Relaxed structures: Co4Pt4Ni

Films of Co4Pt4Ni were cut with (100) or (110) faces. Each has the bulk's composition, and bare surfaces. Indices refer to the conventional cell of the ordered crystal (I4/mmm). The in-plane lattice was held at the bulk's, and all atoms relaxed.

Co4Pt4Ni (I4/mmm), spin-polarized, relaxed in GAM (VASP):
{"group": "I4/mmm", "cell": {"a": 8.078, "c": 3.705}, "sites": [["Co", "8i", 0, 0.3444, 0], ["Ni", "2a", 0, 0, 0], ["Pt", "8h", 0.1663, 0.1663, 0.5]]}

The (100) surface of Co4Pt4Ni (I4/mmm), 7.9 Å film, spin-polarized, relaxed in PBEsol (our DFT code):
18
Lattice="7.9253 0 0 0 3.6375 0 0 0 19.6015" pbc="T T F"
Pt 2.545 0 6.529
Pt 5.381 0 6.529
Co 0 0 6.791
Co 1.223 1.819 7.815
Ni 3.963 1.819 7.757
Co 6.702 1.819 7.815
Co 0 0 9.079
Pt 2.65 0 9.131
Pt 5.275 0 9.131
Pt 1.312 1.819 10.47
Co 3.963 1.819 10.522
Pt 6.613 1.819 10.47
Ni 0 0 11.845
Co 2.739 0 11.786
Co 5.186 0 11.786
Co 3.963 1.819 12.81
Pt 1.418 1.819 13.073
Pt 6.507 1.819 13.073

The (100) surface of Co4Pt4Ni (I4/mmm), 7.9 Å film, spin-polarized, relaxed in GAM (VASP):
18
Lattice="8.0791 0 0 0 3.7027 0 0 0 19.6015" pbc="T T F"
Pt 2.581 0 6.419
Pt 5.498 0 6.419
Co 0 0 6.741
Ni 4.04 1.851 7.733
Co 1.265 1.851 7.816
Co 6.814 1.851 7.816
Co 0 0 9.101
Pt 2.691 0 9.088
Pt 5.388 0 9.088
Pt 1.349 1.851 10.513
Co 4.04 1.851 10.501
Pt 6.731 1.851 10.513
Co 2.775 0 11.785
Co 5.305 0 11.785
Ni 0 0 11.869
Co 4.04 1.851 12.86
Pt 1.459 1.851 13.183
Pt 6.62 1.851 13.183

The (110) surface of Co4Pt4Ni (I4/mmm), 11.2 Å film, spin-polarized, relaxed in PBEsol (our DFT code):
18
Lattice="5.8918 0.0003 0 -1.1231 3.4598 0 0 0 22.4962" pbc="T T F"
Pt 0 0 6.518
Co 3.512 1.14 6.64
Co 1.256 2.32 6.64
Pt 1.765 0.573 8.437
Ni -0.562 1.73 8.392
Pt 3.004 2.887 8.437
Pt 0 0 10.314
Co 3.482 1.13 10.407
Co 1.287 2.33 10.407
Co 1.848 0.6 12.089
Co 2.921 2.86 12.089
Pt -0.562 1.73 12.182
Ni 0 0 14.104
Pt 3.566 1.157 14.059
Pt 1.203 2.303 14.059
Co 1.818 0.59 15.857
Co 2.951 2.87 15.857
Pt -0.562 1.73 15.978

The (110) surface of Co4Pt4Ni (I4/mmm), 11.2 Å film, spin-polarized, relaxed in GAM (VASP):
18
Lattice="6.0053 0.0029 0 -1.1432 3.5218 0 0 0 22.4962" pbc="T T F"
Pt 0 0 6.377
Co 3.559 1.155 6.531
Co 1.303 2.369 6.531
Ni -0.572 1.761 8.347
Pt 1.789 0.581 8.38
Pt 3.073 2.944 8.38
Pt 0 0 10.296
Co 3.56 1.156 10.364
Co 1.302 2.369 10.364
Co 1.874 0.608 12.132
Co 2.988 2.917 12.132
Pt -0.572 1.761 12.2
Ni 0 0 14.15
Pt 3.645 1.183 14.116
Pt 1.217 2.342 14.116
Co 1.875 0.609 15.965
Co 2.987 2.916 15.965
Pt -0.572 1.761 16.12
